InLiP2O6 (C2)

This crystal was built from InCuP2O6 (C2; itself made from ZnPS3 by substitution) by replacing Cu by Ag, then replacing Ag by Li.

How was it computed?
Structure relaxed by PBE+D3(BJ) in the program VASP. Also run on that structure: the hybrid PBE0@PBE (GPAW).

Computing times, on virtual CPUs of a shared server
Method | k-points | One run
PBE+D3(BJ) (VASP) | 6×6×5 | not given
r2SCAN (VASP) | 6×6×5 | not given
PBE0@PBE (GPAW) | 3×3×3 | 3.4 min on 2 CPUs
One run is the wall time to compute the 10-atom cell from scratch, at fixed geometry with those k-points, plus any analysis of its bands, orbitals and charges, which differs between methods.

A machine-learned potential finds that this structure, once disturbed, distorts and gains at least 131 meV per atom. The PBE0@PBE k-mesh misses a band edge, which was reached by a step of 0.11 eV along the PBE+D3(BJ) bands. The formation energy's elemental references include orthorhombic P.

What does the calculation predict?
Band gap (eV): PBE+D3(BJ) gives 1.93, PBE0@PBE gives 4.14
Formation energy (eV/atom): PBE+D3(BJ) gives −1.878
Volume per atom (Å³): PBE+D3(BJ) gives 11.89
Harmonic-mean electron mass (m_e): PBE+D3(BJ) gives 0.670

In PBE+D3(BJ) the gap is indirect; the valence edge is mainly O p; the conduction edge is mainly In s and O s.

What is known of its stability?
At 0 K, the machine-learned potential MACE-MPA-0+D3(BJ) finds it unstable, with imaginary vibration at the zone centre (down to 149i cm⁻¹).

Where are the atoms?
The crystal is monoclinic (C2). Its primitive cell in POSCAR format:
InLiP2O6
1.0
2.5639 -4.4326 -0.013
2.5639 4.4326 -0.013
-1.6821 0 5.2416
O P Li In
6 2 1 1
Direct
0.6075 0.9023 0.7449
0.0977 0.3925 0.2551
0.7888 0.7983 0.2613
0.2017 0.2112 0.7387
0.3846 0.0823 0.2541
0.9177 0.6154 0.7459
0.9292 0.9291 0.8013
0.0709 0.0708 0.1987
0.6689 0.3311 0
0.3331 0.6669 0